Relaxed structures: Pb2CdSTe2

Films of Pb2CdSTe2 with (11-20) faces were cut to different thicknesses. Each has the bulk's composition, and bare surfaces. Indices refer to the conventional cell of the ordered crystal (P-3m1). The in-plane lattice was held at the bulk's, and all atoms relaxed.

The (11-20) surface of Pb2CdSTe2 (P-3m1), 4.3 Å film, relaxed in HSE06:
12
Lattice="10.6597 0 0 0 7.5878 0 0 0 15.1685" pbc="T T F"
Te 1.798 1.753 6.283
Te 8.862 5.835 6.283
Pb 7.044 1.434 6.59
Pb 3.615 6.153 6.59
S 5.33 3.794 7.06
Cd 0 3.794 7.503
Cd 0 0 7.666
S 5.33 0 8.108
Pb 3.615 2.359 8.579
Pb 7.044 5.228 8.579
Te 8.862 2.041 8.886
Te 1.798 5.546 8.886

The (11-20) surface of Pb2CdSTe2 (P-3m1), 4.3 Å film, relaxed in PBEsol:
12
Lattice="10.5003 0 0 0 7.5122 0 0 0 15.1685" pbc="T T F"
Te 1.772 1.707 6.271
Te 8.729 5.805 6.271
Pb 6.943 1.344 6.613
Pb 3.557 6.169 6.613
S 5.25 3.756 6.959
Cd 0 3.756 7.49
Cd 0 0 7.679
S 5.25 0 8.209
Pb 3.557 2.412 8.555
Pb 6.943 5.1 8.555
Te 8.729 2.049 8.897
Te 1.772 5.463 8.897

The (11-20) surface of Pb2CdSTe2 (P-3m1), 4.3 Å film, relaxed in r2SCAN:
12
Lattice="10.6748 0 0 0 7.6019 0 0 0 15.1685" pbc="T T F"
Te 1.797 1.769 6.278
Te 8.878 5.833 6.278
Pb 7.06 1.474 6.574
Pb 3.615 6.128 6.574
S 5.337 3.801 7.1
Cd 0 3.801 7.508
Cd 0 0 7.661
S 5.337 0 8.069
Pb 3.615 2.327 8.594
Pb 7.06 5.275 8.594
Te 8.878 2.032 8.89
Te 1.797 5.57 8.89

The (11-20) surface of Pb2CdSTe2 (P-3m1), 6.5 Å film, relaxed in HSE06:
18
Lattice="10.6597 0 0 0 7.5878 0 0 0 17.337" pbc="T T F"
Te 1.389 1.499 6.414
Te 9.271 6.089 6.414
Pb 6.583 1.505 6.572
S 5.33 3.794 6.643
Pb 4.076 6.083 6.572
Cd 0 3.794 6.657
Cd 0 0 8.669
S 5.33 0 8.669
Te 8.596 2.235 8.669
Pb 3.295 2.492 8.669
Pb 7.365 5.096 8.669
Te 2.064 5.353 8.669
Cd 0 3.794 10.68
S 5.33 3.794 10.694
Pb 6.583 1.505 10.765
Pb 4.076 6.083 10.765
Te 1.389 1.499 10.924
Te 9.271 6.089 10.924

The (11-20) surface of Pb2CdSTe2 (P-3m1), 6.5 Å film, relaxed in PBEsol:
18
Lattice="10.5003 0 0 0 7.5122 0 0 0 17.337" pbc="T T F"
Te 1.38 1.456 6.433
Te 9.12 6.056 6.433
Pb 6.514 1.451 6.577
Pb 3.986 6.061 6.577
Cd 0 3.756 6.74
S 5.25 3.756 6.68
Cd 0 0 8.669
S 5.25 0 8.669
Te 8.521 2.234 8.669
Pb 3.301 2.476 8.669
Pb 7.199 5.037 8.669
Te 1.979 5.278 8.669
Cd 0 3.756 10.597
S 5.25 3.756 10.657
Pb 6.514 1.451 10.76
Pb 3.986 6.061 10.76
Te 1.38 1.456 10.904
Te 9.12 6.056 10.904

The (11-20) surface of Pb2CdSTe2 (P-3m1), 6.5 Å film, relaxed in r2SCAN:
18
Lattice="10.6748 0 0 0 7.6019 0 0 0 17.337" pbc="T T F"
Te 1.396 1.506 6.406
Te 9.278 6.096 6.406
Pb 6.599 1.504 6.564
S 5.337 3.801 6.65
Pb 4.076 6.098 6.564
Cd 0 3.801 6.688
Cd 0 0 8.669
S 5.337 0 8.669
Te 8.619 2.247 8.669
Pb 3.311 2.494 8.669
Pb 7.364 5.108 8.669
Te 2.056 5.355 8.669
Cd 0 3.801 10.649
S 5.337 3.801 10.687
Pb 6.599 1.504 10.773
Pb 4.076 6.098 10.773
Te 1.396 1.506 10.931
Te 9.278 6.096 10.931

The (11-20) surface of Pb2CdSTe2 (P-3m1), 8.7 Å film, relaxed in HSE06:
24
Lattice="10.6597 0 0 0 7.5878 0 0 0 19.5056" pbc="T T F"
Te 1.763 1.752 5.827
Te 8.897 5.836 5.827
Pb 6.888 1.414 6.264
Pb 3.772 6.174 6.264
S 5.33 3.794 6.55
Cd 0 3.794 6.89
Cd 0 0 7.155
S 5.33 0 7.953
Pb 3.529 2.48 8.184
Pb 7.131 5.108 8.184
Te 8.874 2.11 8.408
Te 1.786 5.478 8.408
Te 1.786 1.684 11.098
Te 8.874 5.904 11.098
Pb 7.131 1.314 11.322
Pb 3.529 6.274 11.322
S 5.33 3.794 11.552
Cd 0 3.794 12.351
Cd 0 0 12.615
S 5.33 0 12.956
Pb 3.772 2.38 13.241
Pb 6.888 5.208 13.241
Te 8.897 2.042 13.678
Te 1.763 5.546 13.678

The (11-20) surface of Pb2CdSTe2 (P-3m1), 8.7 Å film, relaxed in PBEsol:
24
Lattice="10.5003 0 0 0 7.5122 0 0 0 19.5056" pbc="T T F"
Te 1.777 1.695 5.988
Te 8.723 5.817 5.988
Pb 6.757 1.321 6.533
Pb 3.744 6.192 6.533
S 5.25 3.756 6.577
Cd 0 3.756 6.922
Cd 0 0 7.308
S 5.25 0 8.363
Pb 3.512 2.548 8.352
Pb 6.988 4.964 8.352
Te 8.808 2.143 8.56
Te 1.693 5.369 8.56
Te 1.693 1.613 10.945
Te 8.808 5.899 10.945
S 5.25 3.756 11.142
Pb 6.988 1.208 11.153
Pb 3.512 6.304 11.153
Cd 0 3.756 12.198
Cd 0 0 12.584
S 5.25 0 12.929
Pb 3.744 2.435 12.972
Pb 6.757 5.077 12.972
Te 8.723 2.061 13.518
Te 1.777 5.451 13.518

The (11-20) surface of Pb2CdSTe2 (P-3m1), 8.7 Å film, relaxed in r2SCAN:
24
Lattice="10.6748 0 0 0 7.6019 0 0 0 19.5056" pbc="T T F"
Te 1.768 1.746 5.882
Te 8.907 5.856 5.882
Pb 6.886 1.405 6.327
Pb 3.788 6.197 6.327
S 5.337 3.801 6.559
Cd 0 3.801 6.908
Cd 0 0 7.215
S 5.337 0 8.056
Pb 3.549 2.507 8.24
Pb 7.126 5.095 8.24
Te 8.9 2.129 8.451
Te 1.775 5.472 8.451
Te 1.775 1.672 11.055
Te 8.9 5.93 11.055
Pb 7.126 1.294 11.265
Pb 3.549 6.307 11.265
S 5.337 3.801 11.449
Cd 0 3.801 12.291
Cd 0 0 12.597
S 5.337 0 12.947
Pb 3.788 2.396 13.178
Pb 6.886 5.206 13.178
Te 8.907 2.055 13.623
Te 1.768 5.547 13.623

The (11-20) surface of Pb2CdSTe2 (P-3m1), 10.8 Å film, relaxed in HSE06:
30
Lattice="10.6597 0 0 0 7.5878 0 0 0 21.6741" pbc="T T F"
Pb 6.816 1.522 6.322
Te 1.481 1.565 6.32
Te 9.179 6.023 6.32
Pb 3.843 6.066 6.322
S 5.33 3.794 6.644
Cd 0 3.794 6.865
S 5.33 0 7.971
Cd 0 0 8.322
Pb 3.522 2.486 8.47
Pb 7.138 5.101 8.47
Te 8.603 2.265 8.655
Te 2.057 5.323 8.655
Te 1.397 1.418 10.837
Pb 6.638 1.433 10.837
Cd 0 3.794 10.837
S 5.33 3.794 10.837
Pb 4.021 6.155 10.837
Te 9.262 6.17 10.837
Te 8.603 2.265 13.019
Te 2.057 5.323 13.019
Pb 3.522 2.486 13.204
Pb 7.138 5.101 13.204
Cd 0 0 13.352
S 5.33 0 13.703
Cd 0 3.794 14.809
S 5.33 3.794 15.03
Pb 6.816 1.522 15.353
Te 1.481 1.565 15.354
Te 9.179 6.023 15.354
Pb 3.843 6.066 15.353

The (11-20) surface of Pb2CdSTe2 (P-3m1), 10.8 Å film, relaxed in PBEsol:
30
Lattice="10.5003 0 0 0 7.5122 0 0 0 21.6741" pbc="T T F"
Te 1.481 1.526 6.379
Pb 6.74 1.469 6.435
Pb 3.76 6.043 6.435
Te 9.019 5.986 6.379
S 5.25 3.756 6.673
Cd 0 3.756 6.94
S 5.25 0 8.148
Cd 0 0 8.366
Pb 3.496 2.48 8.547
Pb 7.004 5.032 8.547
Te 8.544 2.269 8.731
Te 1.957 5.243 8.731
Te 1.415 1.349 10.837
Pb 6.532 1.342 10.837
Cd 0 3.756 10.837
S 5.25 3.756 10.837
Pb 3.968 6.171 10.837
Te 9.085 6.163 10.837
Te 8.544 2.269 12.943
Te 1.957 5.243 12.943
Pb 3.496 2.48 13.127
Pb 7.004 5.032 13.127
Cd 0 0 13.308
S 5.25 0 13.526
Cd 0 3.756 14.734
S 5.25 3.756 15.002
Pb 6.74 1.469 15.239
Pb 3.76 6.043 15.239
Te 1.481 1.526 15.295
Te 9.019 5.986 15.295

The (11-20) surface of Pb2CdSTe2 (P-3m1), 10.8 Å film, relaxed in r2SCAN:
30
Lattice="10.6748 0 0 0 7.6019 0 0 0 21.6741" pbc="T T F"
Pb 6.836 1.527 6.311
Te 1.482 1.571 6.317
Te 9.192 6.031 6.317
Pb 3.839 6.075 6.311
S 5.337 3.801 6.637
Cd 0 3.801 6.886
S 5.337 0 7.963
Cd 0 0 8.33
Pb 3.537 2.487 8.472
Pb 7.138 5.115 8.472
Te 8.621 2.276 8.659
Te 2.054 5.326 8.659
Te 1.411 1.418 10.837
Pb 6.642 1.427 10.837
Cd 0 3.801 10.837
S 5.337 3.801 10.837
Pb 4.033 6.175 10.837
Te 9.264 6.183 10.837
Te 8.621 2.276 13.016
Te 2.054 5.326 13.016
Pb 3.537 2.487 13.202
Pb 7.138 5.115 13.202
Cd 0 0 13.344
S 5.337 0 13.711
Cd 0 3.801 14.789
S 5.337 3.801 15.037
Pb 6.836 1.527 15.363
Te 1.482 1.571 15.357
Te 9.192 6.031 15.357
Pb 3.839 6.075 15.363
